Relaxed structures: UFe2P2

In UFe2P2, one U atom in 5 was replaced by Zr or Nb. All runs used one cell of 25 atoms, in which the atoms and the lattice relaxed.

Zr substituting for U in UFe2P2 (I4/mmm), 1 in 5, spin-polarized, relaxed in PBEsol (VASP):
{"group": "I4/m", "cell": {"a": 8.371, "c": 9.19}, "sites": [["Fe", "4d", 0, 0.5, 0.25], ["Fe", "16i", 0.1, 0.7994, 0.2518], ["P", "4e", 0, 0, 0.3779], ["P", "16i", 0.0991, 0.2967, 0.124], ["U", "8h", 0.0993, 0.3016, 0.5], ["Zr", "2a", 0, 0, 0]]}

Nb substituting for U in UFe2P2 (I4/mmm), 1 in 5, spin-polarized, relaxed in PBEsol (VASP):
{"group": "I4/m", "cell": {"a": 8.329, "c": 9.201}, "sites": [["Fe", "4d", 0, 0.5, 0.25], ["Fe", "16i", 0.0996, 0.8003, 0.2508], ["Nb", "2a", 0, 0, 0], ["P", "4e", 0, 0, 0.3789], ["P", "16i", 0.0993, 0.2957, 0.1236], ["U", "8h", 0.0989, 0.3021, 0.5]]}
